Relaxed structures: In3Ga2As5

Films of In3Ga2As5 with (11-20) faces were cut to different thicknesses. Each has the bulk's composition, and bare surfaces. Indices refer to the conventional cell of the ordered crystal (R3m). On the cubic axes of the simpler crystal in which Ga and In aren't told apart, (11-20) is of the type {110}. The in-plane lattice was held at the bulk's, and all atoms relaxed.

The (11-20) surface of In3Ga2As5 (Cm), 4.2 Å film, relaxed in r2SCAN (VASP):
20
Lattice="17.3488 0.0009 0 -1.0159 7.1977 0 0 0 15.0949" pbc="T T F"
As 9.509 5.24 6.138
As 6.363 2.214 6.167
As 16.598 3.728 6.165
As 13.761 0.957 6.393
As 2.503 6.661 6.395
Ga 4.254 1.642 7.227
Ga 14.496 3.135 7.227
In 7.221 4.473 7.182
In 11.404 0.226 7.293
In 0.147 5.916 7.281
In 0.655 2.318 7.814
In 10.896 3.825 7.801
In 7.729 0.874 7.915
Ga 3.746 5.241 7.869
Ga 13.988 6.734 7.868
As 3.011 3.062 8.701
As 13.253 4.556 8.701
As 17.105 0.129 8.93
As 5.855 5.813 8.929
As 10.018 1.641 8.957

The (11-20) surface of In3Ga2As5 (Cm), 4.2 Å film, relaxed in PBEsol (VASP):
20
Lattice="17.3037 0.0003 0 -1.0135 7.1817 0 0 0 15.0949" pbc="T T F"
As 9.484 5.228 6.133
As 6.347 2.214 6.159
As 16.553 3.715 6.16
As 13.719 0.961 6.371
As 2.495 6.648 6.374
Ga 4.243 1.637 7.237
Ga 14.455 3.129 7.241
In 7.207 4.461 7.196
In 11.378 0.222 7.301
In 0.149 5.899 7.281
In 0.656 2.309 7.814
In 10.871 3.813 7.794
In 7.715 0.871 7.901
Ga 3.737 5.228 7.859
Ga 13.948 6.72 7.853
As 3.001 3.057 8.721
As 13.212 4.552 8.723
As 17.059 0.124 8.934
As 5.84 5.805 8.937
As 9.992 1.637 8.963

The (11-20) surface of In3Ga2As5 (Cm), 6.3 Å film, relaxed in r2SCAN (VASP):
30
Lattice="17.3488 0.0009 0 -1.0159 7.1977 0 0 0 17.1887" pbc="T T F"
As 6.457 2.079 6.185
As 16.751 3.531 6.193
As 9.74 4.99 6.163
As 13.942 0.797 6.385
As 2.679 6.51 6.381
In 11.417 0.23 6.82
In 7.236 4.507 6.777
In 0.154 5.95 6.821
Ga 4.208 1.634 6.963
Ga 14.495 3.11 6.971
As 17.131 0.118 8.595
In 7.356 1.257 8.594
As 10.007 1.59 8.595
In 0.328 2.698 8.596
As 2.991 3.058 8.595
In 10.591 4.178 8.594
As 13.265 4.528 8.594
Ga 3.408 5.576 8.594
As 5.878 5.853 8.594
Ga 13.65 7.051 8.594
Ga 4.21 1.634 10.225
Ga 14.495 3.11 10.218
In 11.418 0.23 10.369
In 7.236 4.507 10.41
In 0.154 5.95 10.369
As 13.943 0.797 10.804
As 2.68 6.51 10.807
As 6.458 2.079 11.004
As 16.75 3.532 10.998
As 9.739 4.99 11.026

The (11-20) surface of In3Ga2As5 (Cm), 6.3 Å film, relaxed in PBEsol (VASP):
30
Lattice="17.3037 0.0003 0 -1.0135 7.1817 0 0 0 17.1887" pbc="T T F"
As 6.447 2.067 6.183
As 16.713 3.513 6.188
As 9.725 4.971 6.163
As 13.91 0.79 6.379
As 2.682 6.495 6.375
In 11.389 0.223 6.844
In 7.229 4.488 6.799
In 0.162 5.928 6.839
Ga 4.198 1.635 6.981
Ga 14.457 3.101 6.986
As 17.08 0.119 8.594
In 7.319 1.264 8.595
As 9.968 1.595 8.595
In 0.312 2.702 8.594
As 2.971 3.067 8.595
In 10.555 4.18 8.594
As 13.222 4.527 8.594
Ga 3.386 5.581 8.595
As 5.859 5.842 8.595
Ga 13.598 7.047 8.594
Ga 4.197 1.635 10.209
Ga 14.457 3.101 10.202
In 11.39 0.223 10.346
In 0.161 5.928 10.349
In 7.229 4.487 10.39
As 13.91 0.79 10.809
As 2.681 6.495 10.815
As 6.446 2.067 11.006
As 16.712 3.513 11
As 9.725 4.97 11.026

The (11-20) surface of In3Ga2As5 (Cm), 8.4 Å film, relaxed in r2SCAN (VASP):
40
Lattice="17.3488 0.0009 0 -1.0159 7.1977 0 0 0 19.2826" pbc="T T F"
As 6.455 2.082 6.114
As 16.725 3.554 6.125
As 9.707 5.012 6.081
As 13.976 0.783 6.432
As 2.667 6.51 6.428
In 11.478 0.164 6.943
In 7.256 4.459 6.869
In 0.17 5.896 6.964
Ga 4.27 1.607 7.057
Ga 14.539 3.08 7.076
In 7.472 1.168 8.392
In 0.427 2.614 8.38
In 10.658 4.089 8.382
Ga 3.467 5.501 8.539
As 3.051 3.005 8.646
As 13.291 4.475 8.649
Ga 13.723 6.968 8.554
As 17.181 0.078 8.698
As 10.085 1.536 8.657
As 5.914 5.807 8.657
As 13.799 0.876 10.634
As 6.422 2.208 10.625
As 16.673 3.677 10.585
As 9.577 5.134 10.625
As 2.543 6.604 10.637
Ga 3.975 1.902 10.744
Ga 14.231 3.369 10.729
In 11.166 0.49 10.9
In 6.964 4.767 10.89
In -0.081 6.213 10.902
Ga 3.762 5.206 12.226
Ga 14.031 6.679 12.207
In 0.678 2.297 12.319
In 10.97 3.763 12.34
In 7.764 0.86 12.414
As 3.175 2.911 12.855
As 13.468 4.381 12.851
As 10.215 1.413 13.202
As 5.948 5.681 13.169
As 16.217 7.153 13.158

The (11-20) surface of In3Ga2As5 (Cm), 8.4 Å film, relaxed in PBEsol (VASP):
40
Lattice="17.3037 0.0003 0 -1.0135 7.1817 0 0 0 19.2826" pbc="T T F"
As 6.443 2.077 6.111
As 16.687 3.543 6.119
As 9.681 4.998 6.081
As 13.944 0.779 6.427
As 2.665 6.497 6.423
In 7.247 4.44 6.906
In 11.454 0.153 6.975
In 0.178 5.874 6.996
Ga 4.266 1.604 7.086
Ga 14.509 3.071 7.097
In 7.45 1.166 8.387
In 0.421 2.61 8.375
In 10.626 4.082 8.379
Ga 3.448 5.494 8.539
Ga 13.677 6.954 8.555
As 17.132 0.079 8.712
As 10.055 1.534 8.671
As 3.035 3.006 8.659
As 13.25 4.469 8.659
As 5.894 5.796 8.674
As 13.757 0.878 10.624
As 6.4 2.205 10.61
As 16.625 3.67 10.571
As 9.548 5.125 10.612
As 2.529 6.597 10.624
Ga 3.954 1.903 10.745
Ga 14.184 3.363 10.728
In 11.133 0.491 10.903
In 6.944 4.757 10.896
In -0.086 6.201 10.907
Ga 3.759 5.195 12.197
Ga 14.002 6.662 12.186
In 0.685 2.283 12.287
In 10.947 3.744 12.308
In 7.754 0.849 12.377
As 3.172 2.907 12.86
As 13.437 4.37 12.855
As 10.188 1.407 13.202
As 5.937 5.667 13.172
As 16.18 7.134 13.164
